Relaxed structures: Cd5Hg3Te8

In Cd5Hg3Te8, every Hg atom was replaced by Zn or Pb. Each began in the structure of Cd5Hg3Te8, and the atoms and the lattice relaxed within its symmetry.

Cd5Hg3Te8 (Cm), relaxed in PBE+D3 (SIESTA):
{"group": "Cm", "cell": {"a": 30.331, "b": 4.644, "c": 8.005, "beta": 94.89}, "sites": [["Cd", "2a", 0.1252, 0.5, 0.875], ["Cd", "2a", 0.2498, 0, 0.7491], ["Cd", "2a", 0.3748, 0.5, 0.625], ["Cd", "2a", 0.3753, 0, 0.1238], ["Cd", "2a", 0.4989, 0, 0.4994], ["Hg", "2a", 0.0006, 0, 0.9996], ["Hg", "2a", 0.1246, 0, 0.3792], ["Hg", "2a", 0.2506, 0.5, 0.2509], ["Te", "2a", 0.0928, 0.5, 0.533], ["Te", "2a", 0.0944, 0, 0.032], ["Te", "2a", 0.2186, 0, 0.4058], ["Te", "2a", 0.2189, 0.5, 0.9054], ["Te", "2a", 0.3436, 0, 0.7803], ["Te", "2a", 0.3445, 0.5, 0.2805], ["Te", "2a", 0.4684, 0.5, 0.6557], ["Te", "2a", 0.4689, 0, 0.1553]]}

Cd5Zn3Te8 (Cm), relaxed in PBE+D3 (SIESTA):
{"group": "Cm", "cell": {"a": 29.642, "b": 4.519, "c": 7.845, "beta": 95.08}, "sites": [["Cd", "2a", 0.0044, 0.5, 0.4947], ["Cd", "2a", 0.123, 0.5, 0.882], ["Cd", "2a", 0.247, 0, 0.7407], ["Cd", "2a", 0.3732, 0, 0.1258], ["Cd", "2a", 0.3784, 0.5, 0.6255], ["Te", "2a", 0.0895, 0, 0.047], ["Te", "2a", 0.1002, 0.5, 0.5223], ["Te", "2a", 0.2171, 0, 0.3879], ["Te", "2a", 0.2186, 0.5, 0.9188], ["Te", "2a", 0.3391, 0.5, 0.2847], ["Te", "2a", 0.3427, 0, 0.7775], ["Te", "2a", 0.4693, 0, 0.1469], ["Te", "2a", 0.4736, 0.5, 0.6683], ["Zn", "2a", 0.1264, 0, 0.3718], ["Zn", "2a", 0.2486, 0.5, 0.2508], ["Zn", "2a", 0.4988, 0.5, 0.0054]]}

Cd5Pb3Te8 (Cm), relaxed in PBE+D3 (SIESTA):
{"group": "Cm", "cell": {"a": 31.941, "b": 4.614, "c": 7.608, "beta": 93.68}, "sites": [["Cd", "2a", 0.1407, 0.5, 0.9643], ["Cd", "2a", 0.2558, 0, 0.3732], ["Cd", "2a", 0.3691, 0.5, 0.3263], ["Cd", "2a", 0.3809, 0, 0.8255], ["Cd", "2a", 0.4937, 0, 0.5445], ["Pb", "2a", 0.0175, 0, 0.0822], ["Pb", "2a", 0.1321, 0, 0.4569], ["Pb", "2a", 0.2677, 0.5, 0.9213], ["Te", "2a", 0.0689, 0.5, 0.3519], ["Te", "2a", 0.0982, 0, 0.832], ["Te", "2a", 0.2044, 0.5, 0.242], ["Te", "2a", 0.224, 0, 0.7146], ["Te", "2a", 0.3301, 0, 0.169], ["Te", "2a", 0.3427, 0.5, 0.6763], ["Te", "2a", 0.4558, 0.5, 0.3776], ["Te", "2a", 0.4685, 0, 0.8923]]}

Cd5Pb3Te8 (Cm), held on the lattice of Cd5Hg3Te8, relaxed in PBE (GPAW):
{"group": "Cm", "cell": {"a": 30.641, "b": 4.687, "c": 8.094, "beta": 94.95}, "sites": [["Cd", "2a", 0.0106, 0.5, 0.5453], ["Cd", "2a", 0.1151, 0.5, 0.8962], ["Cd", "2a", 0.136, 0, 0.4039], ["Cd", "2a", 0.2482, 0.5, 0.2614], ["Cd", "2a", 0.3724, 0, 0.0021], ["Pb", "2a", 0.2492, 0, 0.8248], ["Pb", "2a", 0.3669, 0.5, 0.4538], ["Pb", "2a", 0.482, 0.5, 0.0863], ["Te", "2a", 0.0232, 0.5, 0.8956], ["Te", "2a", 0.0448, 0, 0.411], ["Te", "2a", 0.1497, 0, 0.7545], ["Te", "2a", 0.1572, 0.5, 0.2276], ["Te", "2a", 0.2707, 0.5, 0.61], ["Te", "2a", 0.3002, 0, 0.2081], ["Te", "2a", 0.3957, 0.5, 0.833], ["Te", "2a", 0.428, 0, 0.3366]]}

Cd5Pb3Te8 (Cm), held on the lattice of Cd5Hg3Te8, relaxed in PBE+D3 (SIESTA):
{"group": "Cm", "cell": {"a": 30.337, "b": 4.643, "c": 8.005, "beta": 94.9}, "sites": [["Cd", "2a", 0.0088, 0.5, 0.5554], ["Cd", "2a", 0.1121, 0.5, 0.8819], ["Cd", "2a", 0.1405, 0, 0.4065], ["Cd", "2a", 0.2458, 0.5, 0.235], ["Cd", "2a", 0.3732, 0, 0.9976], ["Pb", "2a", 0.2518, 0, 0.8228], ["Pb", "2a", 0.3652, 0.5, 0.4571], ["Pb", "2a", 0.4827, 0.5, 0.1088], ["Te", "2a", 0.0213, 0.5, 0.9077], ["Te", "2a", 0.0475, 0, 0.4269], ["Te", "2a", 0.1516, 0, 0.7582], ["Te", "2a", 0.1548, 0.5, 0.2169], ["Te", "2a", 0.2662, 0.5, 0.5943], ["Te", "2a", 0.3012, 0, 0.2114], ["Te", "2a", 0.3993, 0.5, 0.8298], ["Te", "2a", 0.4279, 0, 0.3395]]}
